Relaxed structures: Ni3Al2

In Ni3Al2, one Ni atom in 24 (next to 4 Al and 10 Ni) was replaced by Co, Cu or Pd. All runs used one cell of 40 atoms, in which the atoms and the lattice relaxed.

Ni3Al2 (P4/mmm), spin-polarized, relaxed in PBEsol:
{"group": "P4/mmm", "cell": {"a": 2.872, "c": 13.873}, "sites": [["Al", "2g", 0, 0, 0.1904], ["Al", "2g", 0, 0, 0.3974], ["Ni", "1a", 0, 0, 0], ["Ni", "1d", 0.5, 0.5, 0.5], ["Ni", "2h", 0.5, 0.5, 0.0951], ["Ni", "2h", 0.5, 0.5, 0.2947]]}

Co substituting for Ni (next to 4 Al and 10 Ni) in Ni3Al2 (P4/mmm), 1 in 24, spin-polarized, relaxed in PBEsol:
{"group": "I4mm", "cell": {"a": 5.74, "c": 27.783}, "sites": [["Al", "8c", 0.2495, 0.2495, 0.4046], ["Al", "8c", 0.2498, 0.2498, 0.1987], ["Al", "8c", 0.2498, 0.2498, 0.8012], ["Al", "8c", 0.2498, 0.2498, 0.5952], ["Co", "2a", 0, 0, 0.4545], ["Ni", "2a", 0, 0, 0.0473], ["Ni", "2a", 0, 0, 0.1474], ["Ni", "2a", 0, 0, 0.2502], ["Ni", "2a", 0, 0, 0.3527], ["Ni", "2a", 0, 0, 0.5475], ["Ni", "2a", 0, 0, 0.6475], ["Ni", "2a", 0, 0, 0.7498], ["Ni", "2a", 0, 0, 0.8526], ["Ni", "2a", 0, 0, 0.9526], ["Ni", "4b", 0, 0.5, 0.0477], ["Ni", "4b", 0, 0.5, 0.1473], ["Ni", "4b", 0, 0.5, 0.2498], ["Ni", "4b", 0, 0.5, 0.3525], ["Ni", "4b", 0, 0.5, 0.4523], ["Ni", "8c", 0.2497, 0.2497, 0.9999]]}

Cu substituting for Ni (next to 4 Al and 10 Ni) in Ni3Al2 (P4/mmm), 1 in 24, spin-polarized, relaxed in PBEsol:
{"group": "I4mm", "cell": {"a": 5.747, "c": 27.79}, "sites": [["Al", "8c", 0.2479, 0.2479, 0.9042], ["Al", "8c", 0.2494, 0.2494, 0.3011], ["Al", "8c", 0.2497, 0.2497, 0.5954], ["Al", "8c", 0.25, 0.25, 0.6987], ["Cu", "2a", 0, 0, 0.4545], ["Ni", "2a", 0, 0, 0.0487], ["Ni", "2a", 0, 0, 0.1475], ["Ni", "2a", 0, 0, 0.2496], ["Ni", "2a", 0, 0, 0.353], ["Ni", "2a", 0, 0, 0.5481], ["Ni", "2a", 0, 0, 0.6477], ["Ni", "2a", 0, 0, 0.7499], ["Ni", "2a", 0, 0, 0.8516], ["Ni", "2a", 0, 0, 0.9518], ["Ni", "4b", 0, 0.5, 0.0477], ["Ni", "4b", 0, 0.5, 0.1476], ["Ni", "4b", 0, 0.5, 0.25], ["Ni", "4b", 0, 0.5, 0.3525], ["Ni", "4b", 0, 0.5, 0.4521], ["Ni", "8c", 0.2466, 0.2466, 0.0001]]}

Pd substituting for Ni (next to 4 Al and 10 Ni) in Ni3Al2 (P4/mmm), 1 in 24, spin-polarized, relaxed in PBEsol:
{"group": "I4mm", "cell": {"a": 5.753, "c": 27.943}, "sites": [["Al", "8c", 0.2465, 0.2465, 0.903], ["Al", "8c", 0.2477, 0.2477, 0.5961], ["Al", "8c", 0.2495, 0.2495, 0.3005], ["Al", "8c", 0.2499, 0.2499, 0.6988], ["Ni", "2a", 0, 0, 0.0524], ["Ni", "2a", 0, 0, 0.148], ["Ni", "2a", 0, 0, 0.2492], ["Ni", "2a", 0, 0, 0.3512], ["Ni", "2a", 0, 0, 0.5472], ["Ni", "2a", 0, 0, 0.648], ["Ni", "2a", 0, 0, 0.7498], ["Ni", "2a", 0, 0, 0.8508], ["Ni", "2a", 0, 0, 0.9499], ["Ni", "4b", 0, 0.5, 0.0485], ["Ni", "4b", 0, 0.5, 0.148], ["Ni", "4b", 0, 0.5, 0.2495], ["Ni", "4b", 0, 0.5, 0.3516], ["Ni", "4b", 0, 0.5, 0.4526], ["Ni", "8c", 0.2362, 0.2362, 0.0017], ["Pd", "2a", 0, 0, 0.4526]]}
